Relaxed structures: BN

In BN, one B atom in 24 was replaced by Al, Si or Zn. All runs used one cell of 48 atoms, in which the atoms and the lattice relaxed.

Al substituting for B in BN (P63mc), 1 in 24, relaxed in PBEsol (VASP):
{"group": "R3", "cell": {"a": 8.898, "c": 12.719}, "sites": [["Al", "3a", 0, 0, 0.6639], ["B", "3a", 0, 0, 0.0011], ["B", "3a", 0, 0, 0.3342], ["B", "9b", 0.0002, 0.4986, 0.6669], ["B", "9b", 0.0004, 0.3334, 0.4996], ["B", "9b", 0.0008, 0.8337, 0.8364], ["B", "9b", 0.0052, 0.5045, 0.9988], ["B", "9b", 0.1613, 0.6668, 0.1652], ["B", "9b", 0.1659, 0.1653, 0.1671], ["B", "9b", 0.1668, 0.8282, 0.6666], ["N", "3a", 0, 0, 0.1255], ["N", "3a", 0, 0, 0.4605], ["N", "3a", 0, 0, 0.8039], ["N", "9b", 0, 0.5001, 0.4587], ["N", "9b", 0.0006, 0.3345, 0.291], ["N", "9b", 0.0015, 0.5, 0.7908], ["N", "9b", 0.0029, 0.8365, 0.9603], ["N", "9b", 0.145, 0.6667, 0.2863], ["N", "9b", 0.165, 0.1621, 0.2921], ["N", "9b", 0.1672, 0.8323, 0.4571]]}

Si substituting for B in BN (P63mc), 1 in 24, spin-polarized, relaxed in PBEsol (VASP):
{"group": "R3", "cell": {"a": 8.864, "c": 12.736}, "sites": [["B", "3a", 0, 0, 0.0013], ["B", "3a", 0, 0, 0.3334], ["B", "9b", 0, 0.4994, 0.6672], ["B", "9b", 0.0003, 0.3335, 0.5003], ["B", "9b", 0.0006, 0.8315, 0.8372], ["B", "9b", 0.0041, 0.5015, 0.0002], ["B", "9b", 0.1635, 0.6672, 0.1643], ["B", "9b", 0.1658, 0.1657, 0.1674], ["B", "9b", 0.1686, 0.8311, 0.668], ["N", "3a", 0, 0, 0.1247], ["N", "3a", 0, 0, 0.4584], ["N", "3a", 0, 0, 0.8009], ["N", "9b", 0.0006, 0.3337, 0.624], ["N", "9b", 0.0009, 0.5, 0.7904], ["N", "9b", 0.0015, 0.8346, 0.9592], ["N", "9b", 0.1533, 0.667, 0.2867], ["N", "9b", 0.1655, 0.1642, 0.2912], ["N", "9b", 0.1666, 0.8332, 0.7915], ["N", "9b", 0.167, 0.8328, 0.4569], ["Si", "3a", 0, 0, 0.6678]]}

Zn substituting for B in BN (P63mc), 1 in 24, relaxed in PBEsol (VASP):
{"group": "R3", "cell": {"a": 8.905, "c": 12.75}, "sites": [["B", "3a", 0, 0, 0.1682], ["B", "3a", 0, 0, 0.5017], ["B", "9b", 0, 0.4981, 0.8334], ["B", "9b", 0.0006, 0.8341, 0.0035], ["B", "9b", 0.0008, 0.3337, 0.666], ["B", "9b", 0.0039, 0.5038, 0.1655], ["B", "9b", 0.161, 0.6668, 0.3322], ["B", "9b", 0.1658, 0.8285, 0.8333], ["B", "9b", 0.1663, 0.1655, 0.3337], ["N", "3a", 0, 0, 0.2919], ["N", "3a", 0, 0, 0.6264], ["N", "3a", 0, 0, 0.9762], ["N", "9b", 0.0005, 0.5006, 0.6253], ["N", "9b", 0.0007, 0.3326, 0.7907], ["N", "9b", 0.0016, 0.4996, 0.9569], ["N", "9b", 0.0031, 0.8363, 0.1274], ["N", "9b", 0.1395, 0.6667, 0.451], ["N", "9b", 0.1645, 0.1616, 0.4584], ["N", "9b", 0.1674, 0.8323, 0.6234], ["Zn", "3a", 0, 0, 0.8335]]}
